Relaxed structures: Ba3CaFe2O9

In Ba3CaFe2O9, one Fe atom in 4 was replaced by Al or In. All runs used one cell of 30 atoms, in which the atoms and the lattice relaxed.

Ba3CaFe2O9 (P-3m1), spin-polarized, relaxed in HISS:
{"group": "P-3m1", "cell": {"a": 5.646, "c": 7.023}, "sites": [["Ba", "1a", 0, 0, 0], ["Ba", "2d", "1/3", "2/3", 0.3154], ["Ca", "1b", 0, 0, 0.5], ["Fe", "2d", "1/3", "2/3", 0.8354], ["O", "3e", 0, 0.5, 0], ["O", "6i", 0.1844, 0.3689, 0.6929]]}

Ba3CaFe2O9 (P-3m1), spin-polarized, relaxed in HSE06:
{"group": "P-3m1", "cell": {"a": 5.667, "c": 7.057}, "sites": [["Ba", "1a", 0, 0, 0], ["Ba", "2d", "1/3", "2/3", 0.3127], ["Ca", "1b", 0, 0, 0.5], ["Fe", "2d", "1/3", "2/3", 0.8335], ["O", "3e", 0, 0.5, 0], ["O", "6i", 0.1838, 0.3677, 0.6934]]}

Al substituting for Fe in Ba3CaFe2O9 (P-3m1), 1 in 4, spin-polarized, relaxed in r2SCAN:
30
Lattice="5.6693 0 0 -2.8346 4.9097 0 0 0 14.2434" pbc="T T T"
Al 0 3.273 1.042
O 0 1.798 2.207
O -1.278 4.011 2.207
O 1.278 4.011 2.207
Ba 2.835 1.637 2.277
Ca 0 0 3.596
Ba 0 3.273 4.915
O 1.559 0.9 4.983
O 4.111 0.9 4.983
O 2.835 3.11 4.983
Fe 2.835 1.637 5.967
Ba 0 0 7.148
O -1.413 2.457 7.149
O 1.413 2.457 7.149
O 0 4.905 7.149
Fe 0 3.273 8.315
O 0 1.799 9.315
O -1.277 4.01 9.315
O 1.277 4.01 9.315
Ba 2.835 1.637 9.382
Ca 0 0 10.681
Ba 0 3.273 11.905
O 1.554 0.897 12.036
O 4.115 0.897 12.036
O 2.835 3.115 12.036
Fe 2.835 1.637 13.06
Ba 0 0 14.201
O 2.835 0.028 14.193
O 1.441 2.441 14.193
O 4.228 2.441 14.193

Al substituting for Fe in Ba3CaFe2O9 (P-3m1), 1 in 4, spin-polarized, relaxed in PBEsol:
30
Lattice="5.6356 0 0 -2.8178 4.8806 0 0 0 14.0906" pbc="T T T"
Al 0 3.254 1.092
O 0 1.754 2.176
O -1.299 4.004 2.176
O 1.299 4.004 2.176
Ba 2.818 1.627 2.268
Ca 0 0 3.531
Ba 0 3.254 4.813
O 1.544 0.891 4.927
O 4.092 0.891 4.927
O 2.818 3.098 4.927
Fe 2.818 1.627 5.905
Ba 0 0 7.063
O -1.402 2.444 7.072
O 1.402 2.444 7.072
O 0 4.873 7.072
Fe 0 3.254 8.211
O 0 1.782 9.216
O -1.274 3.99 9.216
O 1.274 3.99 9.216
Ba 2.818 1.627 9.284
Ca 0 0 10.571
Ba 0 3.254 11.783
O 1.544 0.891 11.902
O 4.092 0.891 11.902
O 2.818 3.098 11.902
Fe 2.818 1.627 12.934
O 2.818 0.037 14.038
O 1.441 2.422 14.038
O 4.195 2.422 14.038
Ba 0 0 14.087

Al substituting for Fe in Ba3CaFe2O9 (P-3m1), 1 in 4, spin-polarized, relaxed in r2SCAN+rVV10:
30
Lattice="5.6476 0 0 -2.8238 4.891 0 0 0 14.1715" pbc="T T T"
Al 0 3.261 1.035
O 0 1.79 2.2
O -1.274 3.996 2.2
O 1.274 3.996 2.2
Ba 2.824 1.63 2.28
Ca 0 0 3.579
Ba 0 3.261 4.87
O 1.55 0.895 4.953
O 4.098 0.895 4.953
O 2.824 3.101 4.953
Fe 2.824 1.63 5.941
Ba 0 0 7.11
O -1.408 2.448 7.112
O 1.408 2.448 7.112
O 0 4.887 7.112
Fe 0 3.261 8.266
O 0 1.789 9.27
O -1.274 3.996 9.27
O 1.274 3.996 9.27
Ba 2.824 1.63 9.351
Ca 0 0 10.628
Ba 0 3.261 11.838
O 1.548 0.894 11.972
O 4.099 0.894 11.972
O 2.824 3.103 11.972
Fe 2.824 1.63 12.999
Ba 0 0 14.133
O 2.824 0.03 14.12
O 1.438 2.43 14.12
O 4.21 2.43 14.12

In substituting for Fe in Ba3CaFe2O9 (P-3m1), 1 in 4, spin-polarized, relaxed in r2SCAN:
30
Lattice="5.7351 0 0 -2.8675 4.9667 0 0 0 14.4996" pbc="T T T"
In 0 3.311 1.018
Ba 2.868 1.656 2.313
O 0 1.673 2.352
O -1.419 4.13 2.352
O 1.419 4.13 2.352
Ca 0 0 3.831
Ba 0 3.311 5.092
O 1.587 0.916 5.162
O 4.148 0.916 5.162
O 2.868 3.134 5.162
Fe 2.868 1.656 6.132
Ba 0 0 7.328
O -1.424 2.489 7.315
O 1.424 2.489 7.315
O 0 4.956 7.315
Fe 0 3.311 8.484
Ba 2.868 1.656 9.547
O 0 1.83 9.477
O -1.283 4.052 9.477
O 1.283 4.052 9.477
Ca 0 0 10.837
Ba 0 3.311 12.03
O 1.573 0.908 12.154
O 4.162 0.908 12.154
O 2.868 3.151 12.154
Fe 2.868 1.656 13.182
O 2.868 0.126 14.31
O 1.543 2.42 14.31
O 4.192 2.42 14.31
Ba 0 0 14.388

In substituting for Fe in Ba3CaFe2O9 (P-3m1), 1 in 4, spin-polarized, relaxed in PBEsol:
30
Lattice="5.7005 0 0 -2.8503 4.9368 0 0 0 14.3557" pbc="T T T"
In 0 3.291 1.054
O 0 1.64 2.321
Ba 2.85 1.646 2.293
O -1.43 4.117 2.321
O 1.43 4.117 2.321
Ca 0 0 3.769
Ba 0 3.291 5.007
O 1.571 0.907 5.116
O 4.13 0.907 5.116
O 2.85 3.123 5.116
Fe 2.85 1.646 6.074
O -1.412 2.476 7.245
O 1.412 2.476 7.245
O 0 4.922 7.245
Ba 0 0 7.251
Fe 0 3.291 8.387
O 0 1.812 9.385
O -1.281 4.031 9.385
O 1.281 4.031 9.385
Ba 2.85 1.646 9.452
Ca 0 0 10.73
Ba 0 3.291 11.919
O 1.561 0.901 12.022
O 4.14 0.901 12.022
O 2.85 3.134 12.022
Fe 2.85 1.646 13.044
O 2.85 0.129 14.162
O 1.537 2.404 14.162
O 4.164 2.404 14.162
Ba 0 0 14.314

In substituting for Fe in Ba3CaFe2O9 (P-3m1), 1 in 4, spin-polarized, relaxed in r2SCAN+rVV10:
30
Lattice="5.7128 0 0 -2.8564 4.9474 0 0 0 14.4217" pbc="T T T"
In 0 3.298 1.013
Ba 2.856 1.649 2.322
O 0 1.667 2.346
O -1.413 4.114 2.346
O 1.413 4.114 2.346
Ca 0 0 3.818
Ba 0 3.298 5.042
O 1.58 0.912 5.129
O 4.133 0.912 5.129
O 2.856 3.123 5.129
Fe 2.856 1.649 6.103
Ba 0 0 7.286
O -1.42 2.478 7.272
O 1.42 2.478 7.272
O 0 4.938 7.272
Fe 0 3.298 8.43
O 0 1.82 9.426
O -1.28 4.037 9.426
O 1.28 4.037 9.426
Ba 2.856 1.649 9.507
Ca 0 0 10.776
Ba 0 3.298 11.961
O 1.565 0.903 12.086
O 4.148 0.903 12.086
O 2.856 3.141 12.086
Fe 2.856 1.649 13.113
O 2.856 0.125 14.235
O 1.537 2.411 14.235
O 4.176 2.411 14.235
Ba 0 0 14.317
